Relaxed structures: Sc2S3

Films of Sc2S3 with (001) faces were cut to different thicknesses. Each has the bulk's composition, and bare surfaces. The in-plane lattice was held at the bulk's, and all atoms relaxed.

The (001) surface of Sc2S3 (Fddd), 5.5 Å film, relaxed in HSE06:
10
Lattice="6.3925 0.0001 0 -2.0898 6.0412 0 0 0 16.6494" pbc="T T F"
S 4.416 1.408 6.521
S -0.113 4.634 6.521
Sc 0 0 6.681
Sc 3.196 0 8.325
S 1.074 1.509 8.325
Sc -1.045 3.021 8.325
S 3.228 4.533 8.325
Sc 0 0 9.968
S 4.416 1.408 10.129
S -0.113 4.634 10.129

The (001) surface of Sc2S3 (Fddd), 5.5 Å film, relaxed in PBEsol:
10
Lattice="6.3091 0.0002 0 -2.0625 5.9625 0 0 0 16.6494" pbc="T T F"
S 4.341 1.402 6.525
S -0.094 4.56 6.525
Sc 0 0 6.684
Sc 3.155 0 8.325
S 1.067 1.499 8.325
Sc -1.031 2.981 8.325
S 3.179 4.464 8.325
Sc 0 0 9.966
S 4.341 1.402 10.124
S -0.094 4.56 10.124

The (001) surface of Sc2S3 (Fddd), 5.5 Å film, relaxed in r2SCAN:
10
Lattice="6.3938 -0.0022 0 -2.0924 6.0417 0 0 0 16.6494" pbc="T T F"
S 4.411 1.41 6.516
S -0.11 4.63 6.516
Sc 0 0 6.673
Sc 3.197 -0.001 8.325
S 1.074 1.508 8.325
Sc -1.046 3.021 8.325
S 3.228 4.532 8.325
Sc 0 0 9.977
S 4.411 1.41 10.133
S -0.11 4.63 10.133

The (001) surface of Sc2S3 (Fddd), 5.5 Å film, relaxed in r2SCAN+D3(BJ):
10
Lattice="6.3475 -0.0043 0 -2.0793 5.9973 0 0 0 16.6494" pbc="T T F"
S 4.369 1.405 6.51
S -0.1 4.588 6.51
Sc 0 0 6.669
Sc 3.174 -0.002 8.325
S 1.071 1.503 8.325
Sc -1.04 2.999 8.325
S 3.198 4.49 8.325
Sc 0 0 9.981
S 4.369 1.405 10.14
S -0.1 4.588 10.14

The (001) surface of Sc2S3 (Fddd), 10.9 Å film, relaxed in HSE06:
20
Lattice="6.3925 0.0001 0 -2.0898 6.0412 0 0 0 22.1042" pbc="T T F"
S 4.406 1.391 6.464
S -0.103 4.65 6.464
Sc 0 0 6.744
Sc 3.196 0 8.226
Sc -1.045 3.021 8.181
S 1.072 1.477 8.346
S 3.23 4.565 8.346
S 4.352 1.522 10.047
S -0.05 4.519 10.047
Sc 0 0 10.243
Sc -1.045 3.021 11.862
S 0.995 1.498 12.057
S 3.308 4.543 12.057
S 4.275 1.544 13.759
S 0.027 4.497 13.759
Sc 0 0 13.923
Sc 2.151 3.021 13.878
Sc -1.045 3.021 15.36
S 0.942 1.629 15.64
S 3.361 4.412 15.64

The (001) surface of Sc2S3 (Fddd), 10.9 Å film, relaxed in PBEsol:
20
Lattice="6.3091 0.0002 0 -2.0625 5.9625 0 0 0 22.1042" pbc="T T F"
S 4.333 1.387 6.506
S -0.087 4.576 6.506
Sc 0 0 6.778
Sc -1.031 2.981 8.222
Sc 3.155 0 8.265
S 1.065 1.476 8.374
S 3.181 4.487 8.374
S 4.263 1.503 10.08
S -0.016 4.46 10.08
Sc 0 0 10.252
Sc -1.031 2.981 11.852
S 1.015 1.478 12.024
S 3.232 4.484 12.024
S 4.213 1.506 13.731
S 0.034 4.457 13.731
Sc 2.123 2.981 13.84
Sc 0 0 13.882
Sc -1.031 2.981 15.326
S 0.945 1.595 15.599
S 3.302 4.368 15.599

The (001) surface of Sc2S3 (Fddd), 10.9 Å film, relaxed in r2SCAN:
20
Lattice="6.3938 -0.0022 0 -2.0924 6.0417 0 0 0 22.1042" pbc="T T F"
S 4.401 1.394 6.459
S -0.1 4.645 6.459
Sc 0 0 6.732
Sc 3.197 -0.001 8.224
Sc -1.046 3.021 8.179
S 1.072 1.479 8.337
S 3.229 4.56 8.337
S 4.345 1.52 10.053
S -0.044 4.52 10.053
Sc 0 0 10.244
Sc -1.046 3.021 11.86
S 1.002 1.499 12.051
S 3.299 4.541 12.051
S 4.276 1.539 13.767
S 0.026 4.5 13.767
Sc 0 0 13.925
Sc 2.151 3.02 13.88
Sc -1.046 3.021 15.373
S 0.946 1.624 15.645
S 3.355 4.415 15.645

The (001) surface of Sc2S3 (Fddd), 10.9 Å film, relaxed in r2SCAN+D3(BJ):
20
Lattice="6.3475 -0.0043 0 -2.0793 5.9973 0 0 0 22.1042" pbc="T T F"
S 4.36 1.391 6.465
S -0.092 4.602 6.465
Sc 0 0 6.737
Sc 3.174 -0.002 8.237
Sc -1.04 2.999 8.195
S 1.068 1.478 8.348
S 3.2 4.515 8.348
S 4.297 1.506 10.066
S -0.029 4.487 10.066
Sc 0 0 10.244
Sc -1.04 2.999 11.86
S 1.011 1.488 12.038
S 3.257 4.505 12.038
S 4.24 1.517 13.757
S 0.029 4.476 13.757
Sc 0 0 13.909
Sc 2.134 2.996 13.867
Sc -1.04 2.999 15.367
S 0.948 1.604 15.639
S 3.321 4.389 15.639

The (001) surface of Sc2S3 (Fddd), 16.4 Å film, relaxed in HSE06:
30
Lattice="6.3925 0.0001 0 -2.0898 6.0412 0 0 0 27.5589" pbc="T T F"
S 4.406 1.392 6.433
S -0.103 4.65 6.433
Sc 0 0 6.698
Sc 3.196 0 8.201
Sc -1.045 3.021 8.159
S 1.073 1.479 8.303
S 3.229 4.563 8.303
S 4.358 1.523 10.019
S -0.055 4.518 10.019
Sc 0 0 10.167
Sc -1.045 3.021 11.906
S 0.999 1.485 12.007
S 3.304 4.556 12.007
Sc 2.151 3.021 13.72
Sc 0 0 13.839
S 4.323 1.582 13.779
S -0.02 4.459 13.779
S 1.074 1.591 15.552
S 3.228 4.45 15.552
Sc -1.045 3.021 15.653
Sc 2.151 3.021 17.392
S 4.256 1.596 17.54
S 0.047 4.446 17.54
S 1.105 1.523 19.256
S 3.198 4.518 19.256
Sc 3.196 0 19.358
Sc -1.045 3.021 19.4
Sc 2.151 3.021 20.861
S 4.116 1.598 21.126
S 0.187 4.443 21.126

The (001) surface of Sc2S3 (Fddd), 16.4 Å film, relaxed in PBEsol:
30
Lattice="6.3091 0.0002 0 -2.0625 5.9625 0 0 0 27.5589" pbc="T T F"
S 4.333 1.386 6.505
S -0.087 4.576 6.505
Sc 0 0 6.764
Sc -1.031 2.981 8.23
Sc 3.155 0 8.27
S 1.067 1.478 8.364
S 3.18 4.485 8.364
S 4.27 1.504 10.082
S -0.023 4.459 10.082
Sc 0 0 10.211
Sc -1.031 2.981 11.924
S 1.016 1.468 12.008
S 3.231 4.494 12.008
Sc 2.123 2.981 13.729
Sc 0 0 13.83
S 4.252 1.541 13.779
S -0.005 4.422 13.779
S 1.068 1.542 15.551
Sc -1.031 2.981 15.635
S 3.179 4.421 15.551
Sc 2.123 2.981 17.348
S 4.211 1.546 17.477
S 0.035 4.417 17.477
S 1.075 1.49 19.195
S 3.171 4.473 19.195
Sc 3.155 0 19.289
Sc -1.031 2.981 19.329
Sc 2.123 2.981 20.795
S 4.079 1.567 21.054
S 0.168 4.395 21.054

The (001) surface of Sc2S3 (Fddd), 16.4 Å film, relaxed in r2SCAN:
30
Lattice="6.3938 -0.0022 0 -2.0924 6.0417 0 0 0 27.5589" pbc="T T F"
S 4.402 1.394 6.424
S -0.1 4.645 6.424
Sc 0 0 6.682
Sc 3.197 -0.001 8.195
Sc -1.046 3.021 8.153
S 1.073 1.481 8.293
S 3.229 4.558 8.293
S 4.351 1.52 10.021
S -0.049 4.519 10.021
Sc 0 0 10.166
Sc -1.046 3.021 11.901
S 1.005 1.486 11.999
S 3.296 4.553 11.999
Sc 2.151 3.02 13.721
Sc 0 0 13.838
S 4.32 1.576 13.779
S -0.019 4.463 13.779
S 1.075 1.584 15.56
S 3.227 4.456 15.56
Sc -1.046 3.021 15.658
Sc 2.151 3.02 17.393
S 4.257 1.587 17.538
S 0.044 4.453 17.538
S 1.102 1.522 19.266
S 3.2 4.518 19.266
Sc 3.197 -0.001 19.363
Sc -1.046 3.021 19.406
Sc 2.151 3.02 20.877
S 4.122 1.594 21.135
S 0.18 4.446 21.135

The (001) surface of Sc2S3 (Fddd), 16.4 Å film, relaxed in r2SCAN+D3(BJ):
30
Lattice="6.3475 -0.0043 0 -2.0793 5.9973 0 0 0 27.5589" pbc="T T F"
S 4.36 1.391 6.446
S -0.092 4.602 6.446
Sc 0 0 6.704
Sc 3.174 -0.002 8.224
Sc -1.04 2.999 8.184
S 1.069 1.48 8.318
S 3.199 4.513 8.318
S 4.303 1.507 10.049
S -0.034 4.486 10.049
Sc 0 0 10.183
Sc -1.04 2.999 11.91
S 1.013 1.477 11.999
S 3.255 4.516 11.999
Sc 2.134 2.996 13.726
Sc 0 0 13.833
S 4.28 1.551 13.779
S -0.012 4.442 13.779
S 1.07 1.556 15.56
Sc -1.04 2.999 15.648
S 3.198 4.437 15.56
Sc 2.134 2.996 17.376
S 4.231 1.558 17.51
S 0.037 4.435 17.51
S 1.085 1.502 19.24
S 3.183 4.491 19.24
Sc 3.174 -0.002 19.335
Sc -1.04 2.999 19.375
Sc 2.134 2.996 20.855
S 4.102 1.575 21.113
S 0.166 4.418 21.113

The (001) surface of Sc2S3 (Fddd), 21.8 Å film, relaxed in HSE06:
40
Lattice="6.3925 0.0001 0 -2.0898 6.0412 0 0 0 33.0136" pbc="T T F"
S 4.406 1.392 6.399
S -0.103 4.65 6.399
Sc 0 0 6.666
Sc -1.045 3.021 8.124
Sc 3.196 0 8.166
S 1.073 1.479 8.27
S 3.229 4.563 8.27
S 4.357 1.523 9.985
S -0.054 4.518 9.985
Sc 0 0 10.138
Sc -1.045 3.021 11.864
S 0.997 1.486 11.975
S 3.305 4.555 11.975
S 4.319 1.577 13.739
Sc 2.151 3.021 13.699
S -0.016 4.464 13.739
Sc 0 0 13.813
S 1.071 1.597 15.523
S 3.231 4.445 15.523
Sc -1.045 3.021 15.576
Sc 2.151 3.021 17.437
S 4.268 1.597 17.49
S 0.035 4.444 17.49
Sc 3.196 0 19.201
S 1.123 1.577 19.275
Sc -1.045 3.021 19.315
S 3.18 4.464 19.275
S 4.193 1.486 21.038
S 0.109 4.555 21.038
Sc 2.151 3.021 21.15
Sc 3.196 0 22.875
S 1.161 1.523 23.029
S 3.142 4.518 23.029
S 4.269 1.479 24.743
S 0.033 4.563 24.743
Sc 0 0 24.847
Sc 2.151 3.021 24.89
Sc 3.196 0 26.348
S 1.209 1.392 26.615
S 3.093 4.65 26.615

The (001) surface of Sc2S3 (Fddd), 21.8 Å film, relaxed in PBEsol:
40
Lattice="6.3091 0.0002 0 -2.0625 5.9625 0 0 0 33.0136" pbc="T T F"
S 4.333 1.386 6.504
S -0.087 4.576 6.504
Sc 0 0 6.765
Sc -1.031 2.981 8.229
Sc 3.155 0 8.269
S 1.067 1.478 8.364
S 3.18 4.485 8.364
S 4.269 1.504 10.082
S -0.022 4.459 10.082
Sc 0 0 10.215
Sc -1.031 2.981 11.915
S 1.014 1.469 12.008
S 3.233 4.494 12.008
Sc 2.123 2.981 13.74
Sc 0 0 13.837
S 4.248 1.535 13.773
S -0.001 4.427 13.773
S 1.065 1.549 15.553
Sc -1.031 2.981 15.591
S 3.182 4.414 15.553
Sc 2.123 2.981 17.422
S 4.219 1.549 17.46
S 0.027 4.414 17.46
Sc 3.155 0 19.177
S 1.093 1.535 19.241
S 3.153 4.428 19.241
Sc -1.031 2.981 19.274
S 4.169 1.469 21.006
S 0.078 4.493 21.006
Sc 2.123 2.981 21.099
Sc 3.155 0 22.799
S 1.114 1.504 22.932
S 3.132 4.459 22.932
S 4.221 1.478 24.649
S 0.026 4.485 24.649
Sc 0 0 24.745
Sc 2.123 2.981 24.785
Sc 3.155 0 26.249
S 1.179 1.386 26.509
S 3.068 4.576 26.509

The (001) surface of Sc2S3 (Fddd), 21.8 Å film, relaxed in r2SCAN:
40
Lattice="6.3938 -0.0022 0 -2.0924 6.0417 0 0 0 33.0136" pbc="T T F"
S 4.401 1.394 6.387
S -0.1 4.645 6.387
Sc 0 0 6.647
Sc -1.046 3.021 8.116
Sc 3.197 -0.001 8.158
S 1.073 1.481 8.257
S 3.229 4.559 8.257
S 4.35 1.52 9.984
S -0.048 4.519 9.984
Sc 0 0 10.134
Sc -1.046 3.021 11.855
S 1.004 1.487 11.964
S 3.297 4.552 11.964
S 4.316 1.571 13.737
Sc 2.151 3.02 13.697
S -0.015 4.468 13.737
Sc 0 0 13.809
S 1.072 1.589 15.527
S 3.23 4.45 15.527
Sc -1.046 3.021 15.578
Sc 2.151 3.02 17.435
S 4.269 1.588 17.487
S 0.033 4.451 17.487
Sc 3.197 -0.001 19.205
S 1.119 1.572 19.277
Sc -1.046 3.021 19.317
S 3.182 4.467 19.277
S 4.201 1.486 21.049
S 0.1 4.553 21.049
Sc 2.151 3.02 21.159
Sc 3.197 -0.001 22.879
S 1.153 1.521 23.03
S 3.148 4.518 23.03
S 4.27 1.48 24.757
S 0.032 4.56 24.757
Sc 0 0 24.856
Sc 2.151 3.02 24.898
Sc 3.197 -0.001 26.366
S 1.205 1.396 26.626
S 3.097 4.644 26.626

The (001) surface of Sc2S3 (Fddd), 21.8 Å film, relaxed in r2SCAN+D3(BJ):
40
Lattice="6.3475 -0.0043 0 -2.0793 5.9973 0 0 0 33.0136" pbc="T T F"
S 4.36 1.391 6.426
S -0.092 4.602 6.426
Sc 0 0 6.684
Sc 3.174 -0.002 8.203
Sc -1.04 2.999 8.163
S 1.069 1.48 8.299
S 3.199 4.513 8.299
S 4.302 1.507 10.028
S -0.033 4.486 10.028
Sc 0 0 10.167
Sc -1.04 2.999 11.881
S 1.012 1.477 11.98
S 3.256 4.516 11.98
Sc 2.134 2.996 13.717
Sc 0 0 13.819
S 4.276 1.546 13.753
S -0.008 4.447 13.753
S 1.067 1.562 15.543
S 3.201 4.431 15.543
Sc -1.04 2.999 15.586
Sc 2.134 2.996 17.428
S 4.241 1.56 17.471
S 0.027 4.433 17.471
Sc 3.174 -0.002 19.194
S 1.102 1.548 19.261
Sc -1.04 2.999 19.296
S 3.166 4.445 19.261
S 4.186 1.475 21.034
S 0.082 4.518 21.034
Sc 2.134 2.996 21.132
Sc 3.174 -0.002 22.847
S 1.128 1.509 22.985
S 3.14 4.484 22.985
S 4.243 1.478 24.715
S 0.025 4.515 24.715
Sc 0 0 24.811
Sc 2.134 2.996 24.851
Sc 3.174 -0.002 26.329
S 1.187 1.393 26.588
S 3.082 4.6 26.588
